Relaxed structures: Zn8Ge8SiAs15

A second Si atom was put on As sites at different distances from the first, in Si-doped ZnGeAs2. All runs used one cell of 32 atoms, in which the atoms and the lattice relaxed.

Zn8Ge8SiAs15 (C2), relaxed in r2SCAN:
{"group": "C2", "cell": {"a": 11.301, "b": 11.324, "c": 12.553, "beta": 116.62}, "sites": [["As", "2a", 0, 0.0629, 0], ["As", "2a", 0, 0.5638, 0], ["As", "2b", 0, 0.3131, 0.5], ["As", "4c", 0.1244, 0.8122, 0.2519], ["As", "4c", 0.1252, 0.314, 0.25], ["As", "4c", 0.1252, 0.562, 0.7501], ["As", "4c", 0.1267, 0.0636, 0.7496], ["As", "4c", 0.2486, 0.8125, 0.9986], ["As", "4c", 0.2499, 0.5623, 0.4986], ["Ge", "4c", 0.1824, 0.9336, 0.6228], ["Ge", "4c", 0.1871, 0.6885, 0.1253], ["Ge", "4c", 0.1874, 0.1875, 0.1256], ["Ge", "4c", 0.1881, 0.4378, 0.6241], ["Si", "2b", 0, 0.8108, 0.5], ["Zn", "4c", 0.0603, 0.688, 0.3782], ["Zn", "4c", 0.0618, 0.9387, 0.8734], ["Zn", "4c", 0.0632, 0.1873, 0.3749], ["Zn", "4c", 0.0634, 0.4368, 0.8763]]}

Zn8Ge8SiAs15 (C2), relaxed in PBEsol:
{"group": "C2", "cell": {"a": 11.263, "b": 11.288, "c": 12.529, "beta": 116.59}, "sites": [["As", "2a", 0, 0.0618, 0], ["As", "2a", 0, 0.5628, 0], ["As", "2b", 0, 0.3119, 0.5], ["As", "4c", 0.1233, 0.8122, 0.2519], ["As", "4c", 0.124, 0.5619, 0.75], ["As", "4c", 0.1242, 0.3142, 0.2502], ["As", "4c", 0.1255, 0.0635, 0.7494], ["As", "4c", 0.2485, 0.8138, 0.9983], ["As", "4c", 0.2498, 0.5634, 0.4983], ["Ge", "4c", 0.1821, 0.9334, 0.6225], ["Ge", "4c", 0.1872, 0.6886, 0.1253], ["Ge", "4c", 0.1875, 0.1875, 0.1258], ["Ge", "4c", 0.1881, 0.4379, 0.624], ["Si", "2b", 0, 0.8093, 0.5], ["Zn", "4c", 0.0603, 0.6879, 0.3779], ["Zn", "4c", 0.0616, 0.9388, 0.8732], ["Zn", "4c", 0.0632, 0.1873, 0.3749], ["Zn", "4c", 0.0635, 0.4367, 0.8764]]}

Zn4Ge4SiAs7 (P1), close pair, relaxed in r2SCAN:
32
Lattice="-5.6295 5.6748 0.0212 -5.6368 -5.6821 0.0474 -5.701 -0.0295 11.217" pbc="T T T"
Ge -2.826 -2.832 0.031
Ge -8.348 -2.879 0.118
Zn -11.259 0.009 0.111
As -9.847 -1.468 1.447
As -4.221 -1.396 1.433
As -7.061 1.391 1.432
Si -6.961 -4.299 1.51
Zn -5.587 -2.824 2.845
Ge -8.516 0.013 2.843
Ge -2.77 0.036 2.814
Zn -5.655 2.834 2.823
As -7.088 -1.452 4.205
Si -9.915 1.381 4.226
As -4.26 1.379 4.216
As -7.084 4.227 4.241
Zn -8.486 -2.861 5.643
Ge -11.271 -0.003 5.634
Ge -5.698 -0.016 5.608
Zn -8.566 2.848 5.588
As -7.147 1.387 6.993
As -9.926 4.25 7.047
As -9.923 -1.465 7.053
As -12.708 1.379 7.059
Ge -11.351 -2.868 8.445
Zn -8.515 -0.036 8.442
Zn -14.129 -0.008 8.475
Ge -11.312 2.816 8.46
As -9.942 -4.29 9.854
As -12.741 -1.455 9.869
As -7.1 -1.444 9.852
As -9.882 1.413 9.857
Zn -11.316 -0.007 11.229

Zn4Ge4SiAs7 (P1), close pair, relaxed in PBEsol:
32
Lattice="-5.6116 5.6568 0.0204 -5.6188 -5.664 0.0508 -5.6855 -0.0335 11.1953" pbc="T T T"
Ge -2.818 -2.823 0.035
Ge -8.315 -2.875 0.128
Zn -11.219 0.006 0.112
As -9.828 -1.468 1.448
As -4.219 -1.386 1.43
As -7.028 1.383 1.432
Si -6.917 -4.283 1.515
Zn -5.565 -2.81 2.84
Ge -8.492 0.014 2.844
Ge -2.757 0.039 2.805
Zn -5.638 2.825 2.817
As -7.069 -1.465 4.195
Si -9.885 1.391 4.22
As -4.249 1.383 4.205
As -7.065 4.198 4.231
Zn -8.46 -2.855 5.634
Ge -11.233 -0.004 5.62
Ge -5.686 -0.018 5.596
Zn -8.54 2.837 5.582
As -9.883 -1.466 7.04
As -12.681 1.369 7.043
As -7.144 1.38 6.979
As -9.887 4.236 7.034
Ge -11.32 -2.864 8.431
Zn -8.491 -0.04 8.426
Ge -11.279 2.804 8.444
Zn -14.086 -0.009 8.461
As -9.915 -4.293 9.839
As -7.081 -1.431 9.835
As -9.85 1.396 9.839
As -12.706 -1.443 9.855
Zn -11.281 -0.008 11.204

Zn4Ge4SiAs7 (P1), middle pair, relaxed in r2SCAN:
32
Lattice="-5.6312 5.6673 0.0183 -5.629 -5.6651 0.0208 -5.6686 -0.0014 11.2365" pbc="T T T"
Ge -8.411 -2.833 0.03
As -6.985 -4.258 1.442
As -9.835 -1.438 1.44
As -4.202 -1.401 1.406
As -7.042 1.412 1.424
Zn -5.585 -2.795 2.846
Ge -2.803 0.01 2.825
Zn -5.643 2.833 2.833
Ge -8.491 0.047 2.853
As -7.061 -1.421 4.218
Si -9.878 1.426 4.229
As -4.229 1.41 4.236
As -7.043 4.255 4.242
Ge -11.239 0.05 5.63
Ge -5.672 0.005 5.622
Zn -8.519 2.856 5.59
Zn -8.457 -2.817 5.66
As -9.912 -1.432 7.048
As -7.102 1.428 7.003
As -9.892 4.254 7.049
As -12.706 1.389 7.071
Zn -8.473 -0.014 8.423
Ge -11.267 -2.885 8.468
Zn -14.146 0.023 8.507
Ge -11.304 2.838 8.458
As -12.693 -1.429 9.843
As -9.87 1.416 9.839
Si -9.908 -4.28 9.857
As -7.08 -1.425 9.853
Ge -8.525 -2.881 11.222
Zn -11.301 0.013 11.241
Zn -16.887 -0.009 11.261

Zn4Ge4SiAs7 (P1), middle pair, relaxed in PBEsol:
32
Lattice="-5.612 5.6498 0.0217 -5.6096 -5.6474 0.0242 -5.6559 -0.0013 11.2169" pbc="T T T"
Ge -8.381 -2.826 0.035
As -6.946 -4.246 1.445
As -9.812 -1.435 1.444
As -4.198 -1.397 1.402
As -7.006 1.407 1.425
Zn -5.57 -2.781 2.839
Ge -2.794 0.013 2.822
Zn -5.625 2.826 2.832
Ge -8.465 0.052 2.854
As -7.042 -1.428 4.211
Si -9.848 1.44 4.222
As -4.217 1.418 4.232
As -7.019 4.23 4.239
Ge -5.659 0.007 5.614
Ge -11.199 0.054 5.622
Zn -8.494 2.851 5.585
Zn -8.429 -2.805 5.656
As -9.873 -1.431 7.041
As -7.097 1.427 6.993
As -9.85 4.243 7.042
As -12.677 1.381 7.062
Zn -8.449 -0.015 8.41
Ge -11.271 2.83 8.447
Ge -11.232 -2.882 8.461
Zn -14.1 0.024 8.496
Si -9.882 -4.288 9.846
As -12.654 -1.414 9.829
As -7.065 -1.41 9.84
As -9.84 1.398 9.823
Ge -8.505 -2.877 11.201
Zn -11.267 0.015 11.223
Zn -16.84 -0.012 11.253

Zn4Ge4SiAs7 (C2), far pair, relaxed in r2SCAN:
{"group": "C2", "cell": {"a": 11.258, "b": 11.345, "c": 12.488, "beta": 116.19}, "sites": [["As", "2a", 0, 0.0635, 0], ["As", "2b", 0, 0.3142, 0.5], ["As", "4c", 0.1238, 0.5622, 0.7524], ["As", "4c", 0.1252, 0.8139, 0.2522], ["As", "4c", 0.1255, 0.3134, 0.2502], ["As", "4c", 0.1266, 0.0654, 0.7495], ["As", "4c", 0.2479, 0.8129, 0.0003], ["As", "4c", 0.2483, 0.563, 0.4975], ["Ge", "4c", 0.1819, 0.6843, 0.1237], ["Ge", "4c", 0.183, 0.934, 0.6236], ["Ge", "4c", 0.1872, 0.4385, 0.6245], ["Ge", "4c", 0.1881, 0.1878, 0.1242], ["Si", "2a", 0, 0.5624, 0], ["Si", "2b", 0, 0.8119, 0.5], ["Zn", "4c", 0.0595, 0.6882, 0.3768], ["Zn", "4c", 0.0609, 0.4358, 0.8796], ["Zn", "4c", 0.0625, 0.9384, 0.8732], ["Zn", "4c", 0.0638, 0.1862, 0.376]]}

Zn4Ge4SiAs7 (C2), far pair, relaxed in PBEsol:
{"group": "C2", "cell": {"a": 11.217, "b": 11.31, "c": 12.457, "beta": 116.11}, "sites": [["As", "2a", 0, 0.0626, 0], ["As", "2b", 0, 0.3132, 0.5], ["As", "4c", 0.1225, 0.5621, 0.7526], ["As", "4c", 0.124, 0.8141, 0.2522], ["As", "4c", 0.1246, 0.3135, 0.2505], ["As", "4c", 0.1257, 0.0658, 0.7495], ["As", "4c", 0.2474, 0.814, 0.0002], ["As", "4c", 0.2482, 0.5642, 0.497], ["Ge", "4c", 0.1814, 0.6843, 0.1235], ["Ge", "4c", 0.1826, 0.9337, 0.6235], ["Ge", "4c", 0.1871, 0.4388, 0.6244], ["Ge", "4c", 0.1882, 0.1879, 0.1242], ["Si", "2a", 0, 0.5608, 0], ["Si", "2b", 0, 0.8104, 0.5], ["Zn", "4c", 0.0594, 0.6881, 0.3764], ["Zn", "4c", 0.0612, 0.4353, 0.8795], ["Zn", "4c", 0.0624, 0.9387, 0.873], ["Zn", "4c", 0.0639, 0.186, 0.3762]]}

ZnGeAs2 (C2), relaxed in r2SCAN:
{"group": "C2", "cell": {"a": 12.537, "b": 5.678, "c": 5.678, "beta": 116.92}, "sites": [["As", "2a", 0, 0.6236, 0], ["As", "2b", 0, 0.1263, 0.5], ["As", "4c", 0.25, 0.625, 0.7486], ["Ge", "4c", 0.125, 0.375, 0.375], ["Zn", "4c", 0.125, 0.875, 0.875]]}

ZnGeAs2 (C2), relaxed in PBEsol:
{"group": "C2", "cell": {"a": 12.51, "b": 5.662, "c": 5.662, "beta": 116.9}, "sites": [["As", "2a", 0, 0.6259, 0], ["As", "2b", 0, 0.1241, 0.5], ["As", "4c", 0.2499, 0.625, 0.7508], ["Ge", "4c", 0.125, 0.375, 0.375], ["Zn", "4c", 0.125, 0.8751, 0.875]]}
